Relaxed structures: BaCa3Se4

In BaCa3Se4 at 2 GPa, every Se atom was replaced by S or Te. Each began in the structure of BaCa3Se4, and the atoms and the lattice relaxed at 2 GPa within its symmetry.

BaCa3Se4 (P4/mmm), at 2 GPa, relaxed in HSE06 (our DFT code):
{"group": "P4/mmm", "cell": {"a": 4.313, "c": 12.067}, "sites": [["Ba", "1a", 0, 0, 0], ["Ca", "1b", 0, 0, 0.5], ["Ca", "2h", 0.5, 0.5, 0.2581], ["Se", "1c", 0.5, 0.5, 0], ["Se", "1d", 0.5, 0.5, 0.5], ["Se", "2g", 0, 0, 0.262]]}

BaCa3Se4 (P4/mmm), at 2 GPa, relaxed in r2SCAN+SOC (our DFT code):
{"group": "P4/mmm", "cell": {"a": 4.313, "c": 12.069}, "sites": [["Ba", "1a", 0, 0, 0], ["Ca", "1b", 0, 0, 0.5], ["Ca", "2h", 0.5, 0.5, 0.2582], ["Se", "1c", 0.5, 0.5, 0], ["Se", "1d", 0.5, 0.5, 0.5], ["Se", "2g", 0, 0, 0.2623]]}

BaCa3Se4 (P4/mmm), at 2 GPa, relaxed in TM (VASP):
{"group": "P4/mmm", "cell": {"a": 4.287, "c": 12.014}, "sites": [["Ba", "1a", 0, 0, 0], ["Ca", "1b", 0, 0, 0.5], ["Ca", "2h", 0.5, 0.5, 0.2571], ["Se", "1c", 0.5, 0.5, 0], ["Se", "1d", 0.5, 0.5, 0.5], ["Se", "2g", 0, 0, 0.2616]]}

BaCa3Se4 (P4/mmm), at 2 GPa, relaxed in vdW-DF2 (SIESTA):
{"group": "P4/mmm", "cell": {"a": 4.402, "c": 12.307}, "sites": [["Ba", "1a", 0, 0, 0], ["Ca", "1b", 0, 0, 0.5], ["Ca", "2h", 0.5, 0.5, 0.2586], ["Se", "1c", 0.5, 0.5, 0], ["Se", "1d", 0.5, 0.5, 0.5], ["Se", "2g", 0, 0, 0.2627]]}

BaCa3S4 (P4/mmm), at 2 GPa, relaxed in HSE06 (our DFT code):
{"group": "P4/mmm", "cell": {"a": 4.156, "c": 11.623}, "sites": [["Ba", "1a", 0, 0, 0], ["Ca", "1b", 0, 0, 0.5], ["Ca", "2h", 0.5, 0.5, 0.2594], ["S", "1c", 0.5, 0.5, 0], ["S", "1d", 0.5, 0.5, 0.5], ["S", "2g", 0, 0, 0.263]]}

BaCa3S4 (P4/mmm), at 2 GPa, relaxed in PBEsol (VASP):
{"group": "P4/mmm", "cell": {"a": 4.114, "c": 11.502}, "sites": [["Ba", "1a", 0, 0, 0], ["Ca", "1b", 0, 0, 0.5], ["Ca", "2h", 0.5, 0.5, 0.2589], ["S", "1c", 0.5, 0.5, 0], ["S", "1d", 0.5, 0.5, 0.5], ["S", "2g", 0, 0, 0.2627]]}

BaCa3S4 (P4/mmm), at 2 GPa, relaxed in r2SCAN (our DFT code):
{"group": "P4/mmm", "cell": {"a": 4.16, "c": 11.633}, "sites": [["Ba", "1a", 0, 0, 0], ["Ca", "1b", 0, 0, 0.5], ["Ca", "2h", 0.5, 0.5, 0.2595], ["S", "1c", 0.5, 0.5, 0], ["S", "1d", 0.5, 0.5, 0.5], ["S", "2g", 0, 0, 0.2633]]}

BaCa3S4 (P4/mmm), at 2 GPa, relaxed in LDA (our DFT code):
{"group": "P4/mmm", "cell": {"a": 4.07, "c": 11.374}, "sites": [["Ba", "1a", 0, 0, 0], ["Ca", "1b", 0, 0, 0.5], ["Ca", "2h", 0.5, 0.5, 0.259], ["S", "1c", 0.5, 0.5, 0], ["S", "1d", 0.5, 0.5, 0.5], ["S", "2g", 0, 0, 0.2631]]}

BaCa3S4 (P4/mmm), at 2 GPa, relaxed in r2SCAN+SOC (our DFT code):
{"group": "P4/mmm", "cell": {"a": 4.159, "c": 11.632}, "sites": [["Ba", "1a", 0, 0, 0], ["Ca", "1b", 0, 0, 0.5], ["Ca", "2h", 0.5, 0.5, 0.2595], ["S", "1c", 0.5, 0.5, 0], ["S", "1d", 0.5, 0.5, 0.5], ["S", "2g", 0, 0, 0.2633]]}

BaCa3S4 (P4/mmm), at 2 GPa, relaxed in vdW-DF2 (SIESTA):
{"group": "P4/mmm", "cell": {"a": 4.244, "c": 11.853}, "sites": [["Ba", "1a", 0, 0, 0], ["Ca", "1b", 0, 0, 0.5], ["Ca", "2h", 0.5, 0.5, 0.26], ["S", "1c", 0.5, 0.5, 0], ["S", "1d", 0.5, 0.5, 0.5], ["S", "2g", 0, 0, 0.2639]]}

BaCa3Te4 (P4/mmm), at 2 GPa, relaxed in HSE06 (our DFT code):
{"group": "P4/mmm", "cell": {"a": 4.591, "c": 12.861}, "sites": [["Ba", "1a", 0, 0, 0], ["Ca", "1b", 0, 0, 0.5], ["Ca", "2h", 0.5, 0.5, 0.2559], ["Te", "1c", 0.5, 0.5, 0], ["Te", "1d", 0.5, 0.5, 0.5], ["Te", "2g", 0, 0, 0.2606]]}

BaCa3Te4 (P4/mmm), at 2 GPa, relaxed in PBEsol (VASP):
{"group": "P4/mmm", "cell": {"a": 4.536, "c": 12.704}, "sites": [["Ba", "1a", 0, 0, 0], ["Ca", "1b", 0, 0, 0.5], ["Ca", "2h", 0.5, 0.5, 0.2553], ["Te", "1c", 0.5, 0.5, 0], ["Te", "1d", 0.5, 0.5, 0.5], ["Te", "2g", 0, 0, 0.2604]]}

BaCa3Te4 (P4/mmm), at 2 GPa, relaxed in r2SCAN (our DFT code):
{"group": "P4/mmm", "cell": {"a": 4.598, "c": 12.878}, "sites": [["Ba", "1a", 0, 0, 0], ["Ca", "1b", 0, 0, 0.5], ["Ca", "2h", 0.5, 0.5, 0.256], ["Te", "1c", 0.5, 0.5, 0], ["Te", "1d", 0.5, 0.5, 0.5], ["Te", "2g", 0, 0, 0.2609]]}

BaCa3Te4 (P4/mmm), at 2 GPa, relaxed in LDA (our DFT code):
{"group": "P4/mmm", "cell": {"a": 4.484, "c": 12.551}, "sites": [["Ba", "1a", 0, 0, 0], ["Ca", "1b", 0, 0, 0.5], ["Ca", "2h", 0.5, 0.5, 0.2554], ["Te", "1c", 0.5, 0.5, 0], ["Te", "1d", 0.5, 0.5, 0.5], ["Te", "2g", 0, 0, 0.2608]]}

BaCa3Te4 (P4/mmm), at 2 GPa, relaxed in r2SCAN+SOC (our DFT code):
{"group": "P4/mmm", "cell": {"a": 4.598, "c": 12.877}, "sites": [["Ba", "1a", 0, 0, 0], ["Ca", "1b", 0, 0, 0.5], ["Ca", "2h", 0.5, 0.5, 0.256], ["Te", "1c", 0.5, 0.5, 0], ["Te", "1d", 0.5, 0.5, 0.5], ["Te", "2g", 0, 0, 0.2609]]}

BaCa3Te4 (P4/mmm), at 2 GPa, relaxed in TM (VASP):
{"group": "P4/mmm", "cell": {"a": 4.56, "c": 12.783}, "sites": [["Ba", "1a", 0, 0, 0], ["Ca", "1b", 0, 0, 0.5], ["Ca", "2h", 0.5, 0.5, 0.2555], ["Te", "1c", 0.5, 0.5, 0], ["Te", "1d", 0.5, 0.5, 0.5], ["Te", "2g", 0, 0, 0.2605]]}

BaCa3Te4 (P4/mmm), at 2 GPa, relaxed in vdW-DF2 (SIESTA):
{"group": "P4/mmm", "cell": {"a": 4.681, "c": 13.102}, "sites": [["Ba", "1a", 0, 0, 0], ["Ca", "1b", 0, 0, 0.5], ["Ca", "2h", 0.5, 0.5, 0.2559], ["Te", "1c", 0.5, 0.5, 0], ["Te", "1d", 0.5, 0.5, 0.5], ["Te", "2g", 0, 0, 0.2612]]}
